Trigonal Zn3Sn from first principles

Zn3Sn was derived from Zn3In (R-3m) by replacing In by Sn.

We optimised the atoms and lattice with plane-wave r2SCAN, keeping the symmetry. For comparison we relaxed it with PBEsol.

Computing times, on virtual CPUs of a shared AMD EPYC server
Method | k-points | One run
r2SCAN | 14×14×14 | 82 s on 1 CPU
PBEsol | 14×14×14 | 47 s on 1 CPU
r2SCAN (second run) | 14×14×14 | 45 s on 1 CPU
HSE06 | 11×11×11 | 34 s on 8 CPUs
One run is the wall time to compute the 4-atom cell from scratch, at fixed geometry with those k-points, plus any analysis of its bands, orbitals and charges, which differs between methods.

A machine-learned potential finds that this structure, once disturbed, distorts and gains at least 50 meV per atom. The plasma energy is the unscreened one, from the bands' slopes on the Fermi surface, which was sampled on a fine grid of its own, and not on the k-mesh. It is not the plasmon's energy, which is shifted by transitions between bands. Among metals that have been measured, Drude fits to optical data mostly come within 10% of such values for simple and noble metals. They are up to about 40% lower for transition metals and their compounds, and lower still for strongly correlated ones. The mean over directions is a root mean square. The product ρλ of resistivity and mean free path follows from the Fermi surface alone, which was sampled on a fine grid of its own, and not on the k-mesh. It assumes one mean free path λ for all electrons, and gives neither ρ nor λ by itself. The smaller it is, the less resistivity a thin film's or wire's surfaces add. As a guide to real films it is rough: among metals that have been measured, fits to resistivity against thickness match it for some, and are larger for most, at times tenfold. The mean over directions is a harmonic one, and can be far from the value in any one direction: here the values in the basal plane and along c differ by a factor of up to 1.8.

The crystal is trigonal (R-3m). Its primitive cell in POSCAR format:
Zn3Sn
1.0
1.6038 2.7779 0
-1.6038 2.7779 0
0 -1.852 8.245
Zn Sn
3 1
Direct
0 0 0
0.2589 0.2589 0.7766
0.7411 0.7411 0.2234
0.5 0.5 0.5

Property | Method and value
Formation energy (eV/atom) | r2SCAN gives 0.197, PBEsol gives 0.137
Volume per atom (Å³) | r2SCAN gives 18.37, PBEsol gives 18.00
Drude plasma energy (mean over directions), in eV | r2SCAN gives 9.31, PBEsol gives 9.33
Resistivity times mean free path, ρλ (mean over directions), in 10⁻¹⁶ Ω m² | r2SCAN gives 8.31, PBEsol gives 8.04

It has no band gap in r2SCAN, and the states at the Fermi level are mainly Zn p, Sn p and Zn s. It has none in HSE06 either.

At 0 K, PBEsol finds no imaginary vibration at the zone centre, though the machine-learned potential PET-OMat-S finds it unstable, with imaginary vibration in a supercell of 64 atoms (down to 45i cm⁻¹). In r2SCAN it is unstable against its elements.